Relaxed structures: Sr2H3I

One point defect at a time was put into Sr2H3I: H vacancy (12-fold site); I vacancy. The perfect cell has 24 atoms. Its lattice was held, and the atoms relaxed.

Sr2H3I (P-3m1), relaxed in r2SCAN (VASP):
{"group": "P-3m1", "cell": {"a": 4.24, "c": 7.675}, "sites": [["H", "1b", 0, 0, 0.5], ["H", "2d", "1/3", "2/3", 0.6434], ["I", "1a", 0, 0, 0], ["Sr", "2d", "1/3", "2/3", 0.3213]]}

A neutral H vacancy (12-fold site) in Sr2H3I (P-3m1), 24-atom cell, spin-polarized, relaxed in r2SCAN (VASP):
{"group": "P-3m1", "cell": {"a": 8.479, "c": 7.675}, "sites": [["H", "2d", "1/3", "2/3", 0.6422], ["H", "3f", 0, 0.5, 0.5], ["H", "6i", 0.164, 0.328, 0.3603], ["I", "1a", 0, 0, 0], ["I", "3e", 0, 0.5, 0], ["Sr", "2d", "1/3", "2/3", 0.3223], ["Sr", "6i", 0.1684, 0.3368, 0.6819]]}

A neutral I vacancy in Sr2H3I (P-3m1), 24-atom cell, spin-polarized, relaxed in r2SCAN (VASP):
{"group": "P-3m1", "cell": {"a": 8.479, "c": 7.675}, "sites": [["H", "1b", 0, 0, 0.5], ["H", "2d", "1/3", "2/3", 0.6456], ["H", "3f", 0, 0.5, 0.5], ["H", "6i", 0.1663, 0.3326, 0.3558], ["I", "3e", 0, 0.5, 0], ["Sr", "2d", "1/3", "2/3", 0.3236], ["Sr", "6i", 0.1657, 0.3315, 0.6806]]}

A neutral I vacancy in Sr2H3I (P-3m1), 24-atom cell, spin-polarized, relaxed in PBE (VASP):
{"group": "P-3m1", "cell": {"a": 8.496, "c": 7.719}, "sites": [["H", "1b", 0, 0, 0.5], ["H", "2d", "1/3", "2/3", 0.6443], ["H", "3f", 0, 0.5, 0.5], ["H", "6i", 0.1663, 0.3325, 0.357], ["I", "3e", 0, 0.5, 0], ["Sr", "2d", "1/3", "2/3", 0.324], ["Sr", "6i", 0.1658, 0.3316, 0.6798]]}
